Zr3Fe2Si3 (Cmcm)

The starting structure is Materials Project mp-1105799.

VASP relaxed the atoms and the lattice in PBE, with PBE PAW potentials (Si, Fe_pv, Zr_sv), a 520 eV cutoff, Gaussian smearing of 0.1 eV and 7×7×2 k-points along the computed cell's own vectors. The spins are collinear and spin–orbit coupling is left out, so no moment has an orbital part. An atom's moment is the part within a sphere round it, so the atoms' moments needn't add up to the cell's.

Computing times, on virtual CPUs of a shared server
Method | k-points | Work | Runs | Total CPU time
PBE (VASP) | 7×7×2 | 1 cell of 16 atoms, relaxed | 5 | 2.9 h
A total includes any relaxation, mostly from another method's geometry, and further runs for band edges, spin states, other properties or references, whose cells and meshes can differ.

The PBE formation energy is against the pure elements, each relaxed by the same method, and has no fitted corrections. In a test on known compounds, such values lay typically 0.05 eV per atom from measured enthalpies, and over 0.18 in one case of ten. It doesn't show whether the crystal is stable against other compounds.

The crystal is orthorhombic, Cmcm (No. 63), with a = 3.852 Å, b = 10.063 Å, c = 12.978 Å. These and the sites are of the conventional cell, and the computed one has 16 atoms.

Element | Site | Position | Spin moment in PBE (μB)
Si | 8f | 0, 0.6129, 0.0426 | 0.00
Si | 4c | 0, 0.3328, 1/4 | 0.00
Fe | 8f | 0, 0.2216, 0.0809 | 0.00
Zr | 8f | 0, 0.0781, 0.6138 | 0.00
Zr | 4c | 0, 0.6360, 1/4 | 0.00

Property | Method and value
Net spin moment of the 16-atom cell | PBE gives 0.00 μB
Formation energy | PBE gives −0.801 eV/atom
Volume | PBE gives 15.72 Å³ per atom

In PBE the state given has no atom with a moment of 0.1 μB or more, and no gap or one of under 0.1 eV. Its spins started with sizes of 3 μB on Fe. The crystal was first relaxed from a start with parallel spins, and two other patterns of signs were then tried at that geometry. Both ended with much the same moments as the first. An order that wasn't tried may lie lower. The relaxation kept the symmetry of the atoms and their starting spins. Any distortions of under 0.02 Å were then averaged out.